Relaxed structures: PbClI

Sheets with different numbers of (0001) layers were taken from layered PbClI, stacked as in the bulk. Indices refer to the conventional cell of the ordered crystal (P3m1). Each sheet stands free in vacuum, and its atoms and in-plane lattice relaxed.

PbClI (P3m1), relaxed in r2SCAN+rVV10 (VASP):
{"group": "P3m1", "cell": {"a": 4.465, "c": 6.291}, "sites": [["Cl", "1b", "1/3", "2/3", 0.223], ["I", "1c", "2/3", "1/3", 0.6948], ["Pb", "1a", 0, 0, 0.0031]]}

PbClI (P3m1), relaxed in rev-vdW-DF2 (VASP):
{"group": "P3m1", "cell": {"a": 4.462, "c": 6.308}, "sites": [["Cl", "1b", "1/3", "2/3", 0.2265], ["I", "1c", "2/3", "1/3", 0.6923], ["Pb", "1a", 0, 0, 0.0021]]}

PbClI (P3m1), relaxed in vdW-DF-cx (SIESTA):
{"group": "P3m1", "cell": {"a": 4.439, "c": 6.355}, "sites": [["Cl", "1b", "1/3", "2/3", 0.228], ["I", "1c", "2/3", "1/3", 0.692], ["Pb", "1a", 0, 0, 0.0008]]}

A sheet of PbClI (P3m1), 1 layer, relaxed in r2SCAN+rVV10 (VASP):
3
Lattice="4.4394 0 0 -2.2197 3.8447 0 0 0 16.3586" pbc="T T F"
Cl 0 2.563 6.498
Pb 0 0 7.902
I 2.22 1.282 9.868

A sheet of PbClI (P3m1), 1 layer, relaxed in rev-vdW-DF2 (VASP):
3
Lattice="4.4351 0 0 -2.2176 3.8409 0 0 0 16.3586" pbc="T T F"
Cl 0 2.561 6.477
Pb 0 0 7.904
I 2.218 1.28 9.888

A sheet of PbClI (P3m1), 1 layer, relaxed in vdW-DF-cx (SIESTA):
3
Lattice="4.4017 0 0 -2.2009 3.812 0 0 0 16.3586" pbc="T T F"
Cl 0 2.541 6.452
Pb 0 0 7.907
I 2.201 1.271 9.909

A sheet of PbClI (P3m1), 2 layers, relaxed in r2SCAN+rVV10 (VASP):
6
Lattice="4.4495 0 0 -2.2248 3.8534 0 0 0 22.663" pbc="T T F"
Cl 0 2.569 6.472
Pb 0 0 7.869
I 2.225 1.284 9.828
Cl 0 2.569 12.85
Pb 0 0 14.236
I 2.225 1.284 16.195

A sheet of PbClI (P3m1), 2 layers, relaxed in rev-vdW-DF2 (VASP):
6
Lattice="4.4478 0 0 -2.2239 3.8519 0 0 0 22.663" pbc="T T F"
Cl 0 2.568 6.452
Pb 0 0 7.87
I 2.224 1.284 9.847
Cl 0 2.568 12.828
Pb 0 0 14.238
I 2.224 1.284 16.214

A sheet of PbClI (P3m1), 2 layers, relaxed in vdW-DF-cx (SIESTA):
6
Lattice="4.4248 0 0 -2.2124 3.832 0 0 0 22.663" pbc="T T F"
Cl 0 2.555 6.423
Pb 0 0 7.862
I 2.212 1.277 9.848
Cl 0 2.555 12.824
Pb 0 0 14.252
I 2.212 1.277 16.241

A sheet of PbClI (P3m1), 3 layers, relaxed in r2SCAN+rVV10 (VASP):
9
Lattice="4.4542 0 0 -2.2271 3.8574 0 0 0 28.9674" pbc="T T F"
Cl 0 2.572 6.465
Pb 0 0 7.859
I 2.227 1.286 9.815
Cl 0 2.572 12.821
Pb 0 0 14.202
I 2.227 1.286 16.156
Cl 0 2.572 19.168
Pb 0 0 20.55
I 2.227 1.286 22.507

A sheet of PbClI (P3m1), 3 layers, relaxed in rev-vdW-DF2 (VASP):
9
Lattice="4.4538 0 0 -2.2269 3.8571 0 0 0 28.9674" pbc="T T F"
Cl 0 2.571 6.448
Pb 0 0 7.862
I 2.227 1.286 9.836
Cl 0 2.571 12.804
Pb 0 0 14.208
I 2.227 1.286 16.178
Cl 0 2.571 19.142
Pb 0 0 20.546
I 2.227 1.286 22.519

A sheet of PbClI (P3m1), 3 layers, relaxed in vdW-DF-cx (SIESTA):
9
Lattice="4.4334 0 0 -2.2167 3.8394 0 0 0 28.9674" pbc="T T F"
Cl 0 2.56 6.414
Pb 0 0 7.847
I 2.217 1.28 9.827
Cl 0 2.56 12.79
Pb 0 0 14.212
I 2.217 1.28 16.191
Cl 0 2.56 19.146
Pb 0 0 20.567
I 2.217 1.28 22.551

A sheet of PbClI (P3m1), 4 layers, relaxed in r2SCAN+rVV10 (VASP):
12
Lattice="4.4564 0 0 -2.2282 3.8594 0 0 0 35.2717" pbc="T T F"
Cl 0 2.573 6.458
Pb 0 0 7.849
I 2.228 1.286 9.805
Cl 0 2.573 12.807
Pb 0 0 14.187
I 2.228 1.286 16.14
Cl 0 2.573 19.14
Pb 0 0 20.519
I 2.228 1.286 22.472
Cl 0 2.573 25.486
Pb 0 0 26.867
I 2.228 1.286 28.823

A sheet of PbClI (P3m1), 4 layers, relaxed in rev-vdW-DF2 (VASP):
12
Lattice="4.4561 0 0 -2.2281 3.8591 0 0 0 35.2717" pbc="T T F"
Cl 0 2.573 6.436
Pb 0 0 7.848
I 2.228 1.286 9.821
Cl 0 2.573 12.788
Pb 0 0 14.19
I 2.228 1.286 16.16
Cl 0 2.573 19.122
Pb 0 0 20.524
I 2.228 1.286 22.494
Cl 0 2.573 25.464
Pb 0 0 26.866
I 2.228 1.286 28.838

A sheet of PbClI (P3m1), 4 layers, relaxed in vdW-DF-cx (SIESTA):
12
Lattice="4.4377 0 0 -2.2188 3.8431 0 0 0 35.2717" pbc="T T F"
Cl 0 2.562 6.409
Pb 0 0 7.838
I 2.219 1.281 9.816
Cl 0 2.562 12.775
Pb 0 0 14.193
I 2.219 1.281 16.17
Cl 0 2.562 19.115
Pb 0 0 20.533
I 2.219 1.281 22.51
Cl 0 2.562 25.458
Pb 0 0 26.876
I 2.219 1.281 28.858
